Relaxed structures: ZnGeN2

In ZnGeN2, every Ge atom was replaced by Si or Sn. Each began in the structure of ZnGeN2, and the atoms and the lattice relaxed within its symmetry.

ZnGeN2 (R3m), relaxed in PBE+D3(BJ) (VASP):
{"group": "R3m", "cell": {"a": 3.211, "c": 15.885}, "sites": [["Ge", "3a", 0, 0, 0.9935], ["N", "3a", 0, 0, 0.3725], ["N", "3a", 0, 0, 0.8798], ["Zn", "3a", 0, 0, 0.5042]]}

ZnSnN2 (R3m), relaxed in PBEsol (our DFT code):
{"group": "R3m", "cell": {"a": 3.381, "c": 16.366}, "sites": [["N", "3a", 0, 0, 0.3779], ["N", "3a", 0, 0, 0.8716], ["Sn", "3a", 0, 0, 0.9949], ["Zn", "3a", 0, 0, 0.5055]]}

ZnSnN2 (R3m), held on the lattice of ZnGeN2, relaxed in PBEsol (our DFT code):
{"group": "R3m", "cell": {"a": 3.181, "c": 15.749}, "sites": [["N", "3a", 0, 0, 0.1295], ["N", "3a", 0, 0, 0.6193], ["Sn", "3a", 0, 0, 0.0055], ["Zn", "3a", 0, 0, 0.4957]]}

ZnSnN2 (R3m), held on the lattice of ZnGeN2, relaxed in PBE+D3(BJ) (VASP):
{"group": "R3m", "cell": {"a": 3.211, "c": 15.884}, "sites": [["N", "3a", 0, 0, 0.3806], ["N", "3a", 0, 0, 0.8705], ["Sn", "3a", 0, 0, 0.9945], ["Zn", "3a", 0, 0, 0.5044]]}

ZnSnN2 (R3m), held on the lattice of ZnGeN2, relaxed in r2SCAN (our DFT code):
{"group": "R3m", "cell": {"a": 3.18, "c": 15.807}, "sites": [["N", "3a", 0, 0, 0.1286], ["N", "3a", 0, 0, 0.6198], ["Sn", "3a", 0, 0, 0.0054], ["Zn", "3a", 0, 0, 0.4962]]}
